Relaxed structures: TlTaF6

In TlTaF6, every Ta atom was replaced by P or V. Each began in the structure of TlTaF6, and the atoms and the lattice relaxed within its symmetry.

TlTaF6 (R-3m), relaxed in HSE06 (our DFT code) (doubtful):
{"group": "R-3m", "cell": {"a": 7.908, "c": 8.252}, "sites": [["F", "18h", 0.1081, 0.5541, 0.302], ["Ta", "3b", 0, 0, 0.5], ["Tl", "3a", 0, 0, 0]]}

TlTaF6 (R-3m), relaxed in PBEsol (Quantum ESPRESSO):
{"group": "R-3m", "cell": {"a": 7.775, "c": 7.854}, "sites": [["F", "18h", 0.1037, 0.5518, 0.3099], ["Ta", "3b", 0, 0, 0.5], ["Tl", "3a", 0, 0, 0]]}

TlTaF6 (R-3m), relaxed in r2SCAN (our DFT code):
{"group": "R-3m", "cell": {"a": 7.754, "c": 7.803}, "sites": [["F", "18h", 0.1038, 0.5519, 0.3107], ["Ta", "3b", 0, 0, 0.5], ["Tl", "3a", 0, 0, 0]]}

TlTaF6 (R-3m), relaxed in rVV10 (our DFT code):
{"group": "R-3m", "cell": {"a": 7.745, "c": 7.774}, "sites": [["F", "18h", 0.1006, 0.5503, 0.3132], ["Ta", "3b", 0, 0, 0.5], ["Tl", "3a", 0, 0, 0]]}

TlTaF6 (R-3m), relaxed in LDA (SIESTA):
{"group": "R-3m", "cell": {"a": 7.497, "c": 7.42}, "sites": [["F", "18h", 0.0981, 0.549, 0.3181], ["Ta", "3b", 0, 0, 0.5], ["Tl", "3a", 0, 0, 0]]}

TlPF6 (R-3m), relaxed in HSE06 (our DFT code):
{"group": "R-3m", "cell": {"a": 7.639, "c": 7.632}, "sites": [["F", "18h", 0.0993, 0.1986, 0.6227], ["P", "3b", 0, 0, 0.5], ["Tl", "3a", 0, 0, 0]]}

TlPF6 (R-3m), relaxed in PBEsol (Quantum ESPRESSO):
{"group": "R-3m", "cell": {"a": 7.502, "c": 7.393}, "sites": [["F", "18h", 0.1022, 0.2045, 0.6282], ["P", "3b", 0, 0, 0.5], ["Tl", "3a", 0, 0, 0]]}

TlPF6 (R-3m), relaxed in rVV10 (our DFT code):
{"group": "R-3m", "cell": {"a": 7.399, "c": 7.414}, "sites": [["F", "18h", 0.1046, 0.2093, 0.6291], ["P", "3b", 0, 0, 0.5], ["Tl", "3a", 0, 0, 0]]}

TlPF6 (R-3m), relaxed in LDA (SIESTA):
{"group": "R-3m", "cell": {"a": 7.165, "c": 7.043}, "sites": [["F", "18h", 0.107, 0.214, 0.6346], ["P", "3b", 0, 0, 0.5], ["Tl", "3a", 0, 0, 0]]}

TlVF6 (R-3m), relaxed in PBEsol (Quantum ESPRESSO):
{"group": "R-3m", "cell": {"a": 7.597, "c": 7.466}, "sites": [["F", "18h", 0.1101, 0.2202, 0.64], ["Tl", "3a", 0, 0, 0], ["V", "3b", 0, 0, 0.5]]}

TlVF6 (R-3m), relaxed in r2SCAN (our DFT code):
{"group": "R-3m", "cell": {"a": 7.563, "c": 7.462}, "sites": [["F", "18h", 0.1104, 0.2208, 0.6399], ["Tl", "3a", 0, 0, 0], ["V", "3b", 0, 0, 0.5]]}

TlVF6 (R-3m), relaxed in rVV10 (our DFT code):
{"group": "R-3m", "cell": {"a": 7.547, "c": 7.462}, "sites": [["F", "18h", 0.109, 0.5545, 0.3088], ["Tl", "3a", 0, 0, 0], ["V", "3b", 0, 0, 0.5]]}

TlVF6 (R-3m), relaxed in LDA (SIESTA):
{"group": "R-3m", "cell": {"a": 7.286, "c": 7.103}, "sites": [["F", "18h", 0.1057, 0.5528, 0.3143], ["Tl", "3a", 0, 0, 0], ["V", "3b", 0, 0, 0.5]]}

TlVF6 (R-3m), held on the lattice of TlTaF6, relaxed in HSE06 (our DFT code):
{"group": "R-3m", "cell": {"a": 7.907, "c": 8.256}, "sites": [["F", "18h", 0.1052, 0.2105, 0.625], ["Tl", "3a", 0, 0, 0], ["V", "3b", 0, 0, 0.5]]}

TlVF6 (R-3m), held on the lattice of TlTaF6, relaxed in PBEsol (Quantum ESPRESSO):
{"group": "R-3m", "cell": {"a": 7.775, "c": 7.854}, "sites": [["F", "18h", 0.1078, 0.2156, 0.6329], ["Tl", "3a", 0, 0, 0], ["V", "3b", 0, 0, 0.5]]}

TlVF6 (R-3m), held on the lattice of TlTaF6, relaxed in r2SCAN (our DFT code):
{"group": "R-3m", "cell": {"a": 7.754, "c": 7.804}, "sites": [["F", "18h", 0.1079, 0.2159, 0.6336], ["Tl", "3a", 0, 0, 0], ["V", "3b", 0, 0, 0.5]]}

TlVF6 (R-3m), held on the lattice of TlTaF6, relaxed in rVV10 (our DFT code):
{"group": "R-3m", "cell": {"a": 7.745, "c": 7.775}, "sites": [["F", "18h", 0.1096, 0.2193, 0.6363], ["Tl", "3a", 0, 0, 0], ["V", "3b", 0, 0, 0.5]]}

TlVF6 (R-3m), held on the lattice of TlTaF6, relaxed in LDA (SIESTA):
{"group": "R-3m", "cell": {"a": 7.497, "c": 7.418}, "sites": [["F", "18h", 0.111, 0.2221, 0.641], ["Tl", "3a", 0, 0, 0], ["V", "3b", 0, 0, 0.5]]}
